Relaxed structures: Sr2FeBiO6

In Sr2FeBiO6, every Fe atom was replaced by Al, Ti or Ru. Each began in the structure of Sr2FeBiO6, and the atoms and the lattice relaxed within its symmetry.

Sr2FeBiO6 (Fm-3m), spin-polarized, not the ground state, unstable to distortion according to a learned potential, relaxed in PBEsol (VASP):
{"group": "Fm-3m", "cell": {"a": 8.113}, "sites": [["Bi", "4a", 0, 0, 0], ["Fe", "4b", 0, 0, 0.5], ["O", "24e", 0, 0, 0.27], ["Sr", "8c", 0.25, 0.25, 0.25]]}

Sr2FeBiO6 (Fm-3m), spin-polarized, not the ground state, unstable to distortion according to a learned potential, relaxed in LAK (VASP) (doubtful):
{"group": "Fm-3m", "cell": {"a": 8.177}, "sites": [["Bi", "4a", 0, 0, 0], ["Fe", "4b", 0, 0, 0.5], ["O", "24e", 0, 0, 0.2557], ["Sr", "8c", 0.25, 0.25, 0.25]]}

Sr2AlBiO6 (Fm-3m), unstable to distortion according to a learned potential, relaxed in PBEsol (VASP):
{"group": "Fm-3m", "cell": {"a": 7.948}, "sites": [["Al", "4b", 0, 0, 0.5], ["Bi", "4a", 0, 0, 0], ["O", "24e", 0, 0, 0.2605], ["Sr", "8c", 0.25, 0.25, 0.25]]}

Sr2AlBiO6 (Fm-3m), unstable to distortion according to a learned potential, relaxed in LAK (VASP):
{"group": "Fm-3m", "cell": {"a": 8.005}, "sites": [["Al", "4b", 0, 0, 0.5], ["Bi", "4a", 0, 0, 0], ["O", "24e", 0, 0, 0.2607], ["Sr", "8c", 0.25, 0.25, 0.25]]}

Sr2TiBiO6 (Fm-3m), unstable to distortion according to a learned potential, relaxed in PBEsol (VASP):
{"group": "Fm-3m", "cell": {"a": 8.214}, "sites": [["Bi", "4a", 0, 0, 0], ["O", "24e", 0, 0, 0.2639], ["Sr", "8c", 0.25, 0.25, 0.25], ["Ti", "4b", 0, 0, 0.5]]}

Sr2TiBiO6 (Fm-3m), unstable to distortion according to a learned potential, relaxed in LAK (VASP):
{"group": "Fm-3m", "cell": {"a": 8.3}, "sites": [["Bi", "4a", 0, 0, 0], ["O", "24e", 0, 0, 0.2635], ["Sr", "8c", 0.25, 0.25, 0.25], ["Ti", "4b", 0, 0, 0.5]]}

Sr2RuBiO6 (Fm-3m), spin-polarized, not the ground state, unstable to distortion according to a learned potential, relaxed in LAK (VASP):
{"group": "Fm-3m", "cell": {"a": 8.443}, "sites": [["Bi", "4a", 0, 0, 0], ["O", "24e", 0, 0, 0.2679], ["Ru", "4b", 0, 0, 0.5], ["Sr", "8c", 0.25, 0.25, 0.25]]}

Sr2AlBiO6 (Fm-3m), held on the lattice of Sr2FeBiO6, relaxed in PBEsol (VASP):
{"group": "Fm-3m", "cell": {"a": 8.113}, "sites": [["Al", "4b", 0, 0, 0.5], ["Bi", "4a", 0, 0, 0], ["O", "24e", 0, 0, 0.26], ["Sr", "8c", 0.25, 0.25, 0.25]]}

Sr2AlBiO6 (Fm-3m), held on the lattice of Sr2FeBiO6, relaxed in LAK (VASP):
{"group": "Fm-3m", "cell": {"a": 8.176}, "sites": [["Al", "4b", 0, 0, 0.5], ["Bi", "4a", 0, 0, 0], ["O", "24e", 0, 0, 0.2601], ["Sr", "8c", 0.25, 0.25, 0.25]]}
